Relaxed structures: SiO2

In SiO2, one Si atom in 18 was replaced by Pd or Cd. All runs used one cell of 54 atoms, in which the atoms and the lattice relaxed.

SiO2 (P3221), relaxed in BEEF-vdW (VASP):
{"group": "P3_221", "cell": {"a": 4.993, "c": 5.492}, "sites": [["O", "6c", 0.1534, 0.4142, 0.1242], ["Si", "3a", 0, 0.5264, "1/3"]]}

Pd substituting for Si in SiO2 (P3221), 1 in 18, relaxed in r2SCAN (our DFT code):
54
Lattice="0 8.6921 -0.0184 -7.4182 4.3461 -0.0092 0 -0.0247 10.7252" pbc="T T T"
Si -6.137 6.641 0.006
Si -1.134 6.642 0.035
O -2.243 2.587 0.742
O -4.705 6.943 0.673
O -7.134 11.203 0.779
O -4.687 10.333 1.017
O -7.181 6.164 1.141
O -2.239 6.185 1.116
Si -1.197 2.045 1.846
Si -3.682 6.414 1.802
Si -6.092 10.469 1.786
O -4.116 4.916 2.302
O -6.719 9.052 2.259
O -1.661 9.297 2.399
O -3.544 7.522 2.96
O -1.119 3.089 3.085
O -5.862 11.208 3.214
Pd -5.428 4.338 3.566
Si -0.211 4.338 3.566
Si -2.608 8.684 3.557
O -5.862 6.16 3.899
O -1.119 5.587 4.047
O -3.544 9.845 4.154
O -1.661 8.071 4.715
O -4.116 3.76 4.829
O -6.719 8.316 4.854
Si -3.682 2.261 5.33
Si -1.197 6.631 5.286
Si -6.092 6.899 5.327
O -2.239 2.491 6.016
O -7.181 11.204 5.972
O -4.687 7.035 6.096
O -7.134 6.165 6.334
O -2.243 6.089 6.389
O -4.705 10.424 6.44
Si -1.134 2.034 7.097
Si -3.63 6.409 7.148
Si -6.137 10.727 7.107
O -4.166 5.041 7.811
O -1.536 9.322 7.766
O -6.626 9.361 7.803
O -1.049 3.193 8.225
O -6.024 11.903 8.21
O -3.4 7.515 8.3
Si -5.091 4.325 8.928
Si -0.141 4.325 8.928
Si -2.467 8.672 8.919
O -3.4 9.828 9.538
O -6.024 5.44 9.628
O -1.049 5.458 9.631
O -4.166 3.61 10.045
O -6.626 7.982 10.035
O -1.536 8.022 10.072
Si -3.63 2.242 10.709

Pd substituting for Si in SiO2 (P3221), 1 in 18, relaxed in PBEsol (our DFT code):
54
Lattice="0 8.7501 -0.0453 -7.4719 4.3751 -0.0226 0 -0.0579 10.7709" pbc="T T T"
Si -6.185 6.686 -0.017
Si -1.149 6.688 0.016
O -4.758 7.013 0.664
O -2.28 2.602 0.761
O -7.215 11.297 0.782
O -4.751 10.43 0.986
O -7.252 6.204 1.104
O -2.278 6.234 1.081
Si -1.21 2.053 1.846
Si -3.72 6.469 1.783
Si -6.153 10.562 1.776
O -6.754 9.124 2.247
O -4.141 4.966 2.289
O -1.66 9.355 2.384
O -3.565 7.576 2.949
O -1.111 3.106 3.085
O -5.892 11.293 3.221
Si -2.61 8.731 3.545
Pd -5.424 4.356 3.568
Si -0.194 4.356 3.568
O -5.892 6.169 3.869
O -1.111 5.606 4.05
O -3.565 9.886 4.141
O -1.66 8.107 4.706
O -4.141 3.745 4.847
O -6.754 8.337 4.843
Si -1.21 6.659 5.289
Si -6.153 6.9 5.314
Si -3.72 2.242 5.352
O -7.252 11.257 5.986
O -2.278 2.477 6.055
O -4.751 7.032 6.104
O -7.215 6.165 6.308
O -2.28 6.109 6.375
O -4.758 10.449 6.426
Si -1.149 2.023 7.119
Si -6.185 10.776 7.107
Si -3.665 6.429 7.151
O -4.174 5.054 7.839
O -6.663 9.406 7.818
O -1.54 9.369 7.786
O -1.043 3.198 8.238
O -6.05 11.967 8.202
O -3.427 7.556 8.291
Si -2.481 8.702 8.93
Si -5.105 4.327 8.953
Si -0.128 4.327 8.953
O -3.427 9.848 9.57
O -6.05 5.437 9.659
O -1.043 5.456 9.668
O -6.663 7.998 10.043
O -4.174 3.599 10.067
O -1.54 8.035 10.075
Si -3.665 2.224 10.755

Pd substituting for Si in SiO2 (P3221), 1 in 18, relaxed in BEEF-vdW (VASP):
54
Lattice="0 8.8406 -0.0306 -7.5305 4.4203 -0.0153 0 -0.0398 10.8756" pbc="T T T"
Si -6.243 6.731 -0.006
Si -1.153 6.741 0.015
O -4.826 7.06 0.706
O -2.333 2.621 0.789
O -7.283 11.402 0.803
O -4.813 10.532 0.987
O -7.346 6.287 1.102
O -2.309 6.328 1.072
Si -3.741 6.555 1.803
Si -6.208 10.673 1.796
Si -1.236 2.094 1.866
O -4.109 5.042 2.343
O -6.819 9.244 2.299
O -1.676 9.492 2.452
O -3.58 7.69 2.948
O -1.118 3.164 3.094
O -5.94 11.42 3.233
Pd -5.455 4.407 3.61
Si -0.204 4.407 3.61
Si -2.628 8.827 3.595
O -5.94 6.234 3.956
O -1.118 5.65 4.126
O -3.58 9.965 4.242
O -1.676 8.163 4.737
O -4.109 3.772 4.877
O -6.819 8.41 4.89
Si -3.741 2.259 5.417
Si -1.236 6.72 5.354
Si -6.208 6.982 5.393
O -2.309 2.486 6.148
O -7.346 11.367 6.087
O -4.813 7.123 6.202
O -2.333 6.193 6.431
O -7.283 6.252 6.386
O -4.826 10.594 6.484
Si -1.153 2.073 7.205
Si -3.702 6.53 7.237
Si -6.243 10.924 7.195
O -1.533 9.52 7.918
O -4.205 5.168 7.964
O -6.698 9.565 7.953
O -1.031 3.284 8.289
O -3.431 7.683 8.35
O -6.085 12.146 8.259
Si -5.139 4.387 9.048
Si -0.109 4.387 9.048
Si -2.483 8.807 9.032
O -3.431 9.932 9.715
O -6.085 5.469 9.806
O -1.031 5.49 9.806
O -4.205 3.606 10.131
O -6.698 8.05 10.112
O -1.533 8.095 10.147
Si -3.702 2.244 10.858

Pd substituting for Si in SiO2 (P3221), 1 in 18, relaxed in HSE06 (our DFT code):
54
Lattice="0 8.7959 -0.0223 -7.4966 4.3979 -0.0111 0 -0.0296 10.8047" pbc="T T T"
Si -6.226 6.679 0.007
Si -1.158 6.685 0.038
O -2.359 2.61 0.822
O -4.84 7.001 0.753
O -7.282 11.333 0.849
O -4.824 10.466 0.945
O -7.345 6.263 1.088
O -2.337 6.287 1.058
Si -3.738 6.515 1.818
Si -6.176 10.619 1.796
Si -1.245 2.093 1.865
O -6.774 9.205 2.304
O -4.101 5.015 2.378
O -1.668 9.455 2.455
O -3.552 7.652 2.938
O -1.098 3.155 3.077
O -5.859 11.392 3.187
Pd -5.404 4.388 3.59
Si -0.188 4.388 3.59
Si -2.613 8.786 3.579
O -5.859 6.18 3.972
O -1.098 5.621 4.104
O -3.552 9.92 4.221
O -1.668 8.117 4.704
O -4.101 3.761 4.803
O -6.774 8.367 4.855
Si -1.245 6.683 5.316
Si -3.738 2.261 5.362
Si -6.176 6.953 5.362
O -2.337 2.49 6.123
O -7.345 11.309 6.071
O -4.824 7.106 6.213
O -7.282 6.239 6.309
O -2.359 6.166 6.359
O -4.84 10.571 6.405
Si -1.158 2.091 7.143
Si -3.688 6.521 7.199
Si -6.226 10.893 7.152
O -4.18 5.18 7.944
O -1.506 9.512 7.89
O -6.657 9.56 7.938
O -1.006 3.305 8.2
O -6.042 12.121 8.182
O -3.372 7.67 8.28
Si -5.106 4.373 8.993
Si -0.095 4.373 8.993
Si -2.436 8.771 8.982
O -3.372 9.873 9.683
O -6.042 5.421 9.782
O -1.006 5.442 9.785
O -4.18 3.567 10.041
O -6.657 7.982 10.025
O -1.506 8.03 10.074
Si -3.688 2.226 10.786

Cd substituting for Si in SiO2 (P3221), 1 in 18, spin-polarized, relaxed in r2SCAN (our DFT code):
54
Lattice="0 8.6467 -0.035 -7.3413 4.3233 -0.0175 0 -0.0439 10.9985" pbc="T T T"
Si -3.557 2.274 -0.003
O -6.935 10.964 0.397
O -4.614 7.085 0.543
O -2.119 2.538 0.683
O -7.016 6.145 1.189
O -2.08 6.371 1.157
O -4.546 10.429 1.158
Si -3.603 6.495 1.672
Si -6.066 10.519 1.681
Si -1.139 2.026 1.868
O -4.027 4.971 1.955
O -6.564 9.141 2.387
O -1.701 9.301 2.48
O -6.296 11.543 2.916
O -3.58 7.496 2.956
O -1.079 3.137 3.05
Cd -4.9 4.309 3.649
Si -0.151 4.309 3.649
Si -2.63 8.632 3.631
O -1.079 5.48 4.247
O -6.296 5.722 4.346
O -3.58 9.768 4.306
O -1.701 7.963 4.782
O -6.564 8.123 4.875
O -4.027 3.646 5.343
Si -1.139 6.591 5.43
Si -3.603 2.122 5.625
Si -6.066 6.745 5.581
O -2.08 2.246 6.141
O -4.546 6.835 6.105
O -7.016 11.119 6.073
O -2.119 6.079 6.614
O -4.614 10.179 6.719
O -6.935 6.3 6.865
Si -3.557 6.344 7.301
Si -6.064 10.628 7.299
Si -1.119 2.002 7.399
O -4.082 5.017 8.041
O -6.691 9.324 8.02
O -1.527 9.251 8.029
O -3.449 7.509 8.42
O -5.93 11.834 8.368
O -1.256 3.195 8.472
Si -5.004 4.287 9.148
Si -0.28 4.287 9.148
Si -2.514 8.61 9.13
O -1.256 5.378 9.824
O -3.449 9.711 9.841
O -5.93 5.386 9.892
O -6.691 7.896 10.241
O -1.527 7.969 10.232
O -4.082 3.557 10.255
Si -1.119 6.571 10.897
Si -6.064 6.592 10.962

Cd substituting for Si in SiO2 (P3221), 1 in 18, spin-polarized, relaxed in PBEsol (our DFT code):
54
Lattice="0 8.7619 0.0018 -7.3826 4.3809 0.0009 0 0.0022 10.9889" pbc="T T T"
Si -3.572 2.28 0.012
O -6.974 11.061 0.433
O -4.644 7.144 0.571
O -2.141 2.594 0.71
O -7.065 6.232 1.223
O -2.104 6.447 1.19
O -4.571 10.529 1.197
Si -3.625 6.601 1.725
Si -6.098 10.629 1.735
Si -1.146 2.083 1.895
O -4.041 5.077 2.072
O -6.584 9.218 2.399
O -1.698 9.455 2.528
O -6.352 11.711 2.902
O -3.599 7.645 2.973
O -1.079 3.193 3.086
Cd -5.084 4.382 3.664
Si -0.136 4.382 3.664
Si -2.633 8.763 3.665
O -1.079 5.57 4.242
O -6.352 5.814 4.428
O -3.599 9.88 4.357
O -1.698 8.07 4.801
O -6.584 8.307 4.93
O -4.041 3.686 5.256
Si -1.146 6.68 5.432
Si -3.625 2.162 5.603
Si -6.098 6.896 5.594
O -2.104 2.316 6.138
O -4.571 6.997 6.132
O -7.065 11.293 6.106
O -2.141 6.17 6.618
O -4.644 10.381 6.759
O -6.974 6.464 6.897
Si -3.572 6.483 7.316
Si -6.104 10.827 7.338
Si -1.127 2.097 7.401
O -4.107 5.152 8.066
O -1.507 9.45 8.079
O -6.718 9.523 8.081
O -3.433 7.667 8.425
O -5.964 12.061 8.387
O -1.276 3.315 8.455
Si -5.03 4.383 9.158
Si -0.279 4.383 9.158
Si -2.498 8.764 9.159
O -5.964 5.467 9.932
O -1.276 5.451 9.862
O -3.433 9.861 9.893
O -6.718 8.005 10.237
O -1.507 8.078 10.24
O -4.107 3.614 10.251
Si -1.127 6.668 10.916
Si -6.104 6.7 10.981

Cd substituting for Si in SiO2 (P3221), 1 in 18, spin-polarized, relaxed in BEEF-vdW (VASP):
54
Lattice="0 8.8398 -0.0041 -7.4545 4.4199 -0.0021 0 -0.0052 11.1226" pbc="T T T"
Si -3.617 2.283 0.007
O -7.058 11.147 0.429
O -4.737 7.215 0.599
O -2.195 2.603 0.734
O -7.173 6.291 1.201
O -2.139 6.576 1.165
O -4.646 10.646 1.184
Si -3.661 6.695 1.718
Si -6.172 10.746 1.736
Si -1.173 2.108 1.909
O -4.008 5.15 2.063
O -6.651 9.351 2.455
O -1.718 9.571 2.582
O -6.427 11.833 2.906
O -3.623 7.739 2.974
O -1.074 3.246 3.08
Cd -5.067 4.418 3.705
Si -0.136 4.418 3.705
Si -2.653 8.838 3.703
O -1.074 5.59 4.331
O -3.623 9.937 4.433
O -6.427 5.843 4.501
O -1.718 8.106 4.825
O -6.651 8.325 4.952
O -4.008 3.686 5.348
Si -1.173 6.729 5.502
Si -6.172 6.93 5.671
Si -3.661 10.981 5.689
O -2.139 2.26 6.246
O -4.646 7.03 6.223
O -7.173 11.385 6.206
O -2.195 6.234 6.677
O -4.737 10.461 6.808
O -7.058 6.53 6.977
Si -3.617 6.553 7.404
Si -6.178 10.937 7.427
Si -1.135 2.122 7.501
O -4.133 5.241 8.207
O -1.498 9.576 8.232
O -6.787 9.656 8.224
O -5.99 12.2 8.44
O -1.279 3.385 8.505
O -3.446 7.774 8.477
Si -5.056 4.416 9.267
Si -0.277 4.416 9.267
Si -2.506 8.835 9.265
O -1.279 5.446 10.028
O -5.99 5.471 10.09
O -3.446 9.897 10.053
O -4.133 3.59 10.326
O -6.787 8.015 10.305
O -1.498 8.095 10.297
Si -1.135 6.709 11.033
Si -6.178 6.734 11.102
